Trigonal BeCd2ZnS4 from first principles

The starting structure is that of CdS (F-43m), with 1/4 of the Cd replaced by Be and 1/4 of the Cd replaced by Zn in one ordered arrangement.

We optimised the atoms and lattice with plane-wave r2SCAN in our DFT code, keeping the symmetry. We then ran the hybrid HSE06 (our DFT code) on the result.

Computing times, on virtual CPUs of a shared AMD EPYC server
Method | k-points | One run
r2SCAN (our DFT code) | 8×8×8 | 96 s on 1 CPU
LAK (VASP) | 8×8×8 | not given
HSE06 (our DFT code) | 5×5×5 | 87 s on 2 CPUs
HISS (our DFT code) | 5×5×5 | 85 s on 2 CPUs
One run is the wall time to compute the 8-atom cell from scratch, at fixed geometry with those k-points, plus any analysis of its bands, orbitals and charges, which differs between methods.

The formation energy's elemental references include the S8 molecule. For the thermal conductivity, force constants were fitted to randomly displaced supercells, with k-meshes of their own, for the phonons' Boltzmann equation with three-phonon, four-phonon and isotope scattering. The crystal is perfect, ordered and at its 0 K volume, and conduction and scattering by electrons are left out. With r2SCAN or PBEsol, half of about 90 measured crystals came within a fifth and nine in ten within a factor of 2, not counting the softest and most anharmonic, for which no value is given. Heat that tunnels between modes is added, by Wigner's formula. Where vibrations are sensitive to thermal motion, as here, PBEsol has typically come out a sixth too low. A random alloy can conduct several times less than an ordered one, and tens of times less if its masses differ widely. A learned potential lacks long-range dipole forces, and is typically 10 to 25% from DFT.

Trigonal, R3m (No. 160, hexagonal axes), with a = 3.868 Å, c = 38.945 Å
Be 3a (0, 0, 0.5021)
S 3a (0, 0, 0.9307), 3a (0, 0, 0.1843), 3a (0, 0, 0.4491), 3a (0, 0, 0.6904)
Zn 3a (0, 0, 0.2439)
Cd 3a (0, 0, 0.9951), 3a (0, 0, 0.7544)

Method | Band gap (eV) | Formation energy (eV/atom) | Volume per atom (Å³) | Mean lattice thermal conductivity at 300 K (W/(m K))
r2SCAN | 2.02 | −0.869 | 21.03 | 3.00
HSE06 | 2.60 | n/a | n/a | n/a

In r2SCAN the gap is direct; the valence edge is mainly S p; the conduction edge is mainly Cd s and S s. The machine-learned potential PET-OMAD-S disagrees on the mean lattice thermal conductivity at 300 K, giving 4.52 W/(m K). PBEsol in our DFT code disagrees on the mean lattice thermal conductivity at 300 K, giving 4.19 W/(m K).

At 0 K, r2SCAN finds no imaginary vibration at the zone centre.